Computed properties of Sn2TiGeS4Se4 (C2)

Sn2TiGeS4Se4 was derived from SnGeS2Se2 (C2; itself made from GeSe2 by substitution) by replacing 50% of the Ge by Si in an ordered pattern, then replacing Si by Ti.

r2SCAN: meta-GGA DFT (VASP), gave the structure
PBEsol: plane-wave DFT (GPAW), relaxed for itself
PET-OMAD-S: machine-learned potential, relaxed for itself

Computing times, on virtual CPUs of a shared Intel Xeon server
Method | k-points | One run
r2SCAN (VASP) | 4×4×3 | not given
r2SCAN (GPAW) | 4×4×3 | 8.8 min on 8 CPUs
PBEsol (GPAW) | 4×4×3 | 3.9 min on 2 CPUs
SCAN (VASP) | 4×4×3 | not given
PET-OMAD-S | n/a | under 1 s on 1 CPU
One run is the wall time to compute the 12-atom cell from scratch, at fixed geometry with those k-points, plus any analysis of its bands, orbitals and charges, which differs between methods.

The formation energy's elemental references include the S8 molecule.

Property | r2SCAN | PBEsol | PET-OMAD-S
Band gap (eV) | 1.34 | 0.91 | n/a
Formation energy (eV/atom) | −0.575 | −0.448 | −0.443
Volume per atom (Å³) | 28.62 | 26.85 | 26.88
Bulk modulus (GPa) | n/a | n/a | 15
Harmonic-mean electron mass (m_e) | 0.894 | 0.799 | n/a
Harmonic-mean hole mass (m_e) | 0.86 | 0.67 | n/a

In r2SCAN the gap is direct; the valence edge is mainly Se p.

At 0 K, PET-OMAD-S finds no imaginary vibration in a supercell of 48 atoms.

The crystal is monoclinic (C2). Its primitive cell in extended XYZ format, in Å:
12
Lattice="-4.169 -5.001 -0.0488 -4.169 5.001 -0.0488 -0.0995 0 -8.2361" pbc="T T T"
S -2.063 -1.215 -8.215
S -6.135 -1.153 -4.199
S -2.303 -1.153 -4.135
S -6.374 -1.215 -0.118
Ti -4.169 4.922 -0.049
Ge -4.219 -0.019 -4.167
Se -4.16 1.238 -6.166
Se -4.087 -3.826 -2.102
Se -4.35 -3.826 -6.231
Se -4.277 1.238 -2.168
Sn -2.2 -2.497 -6.16
Sn -6.238 -2.497 -2.173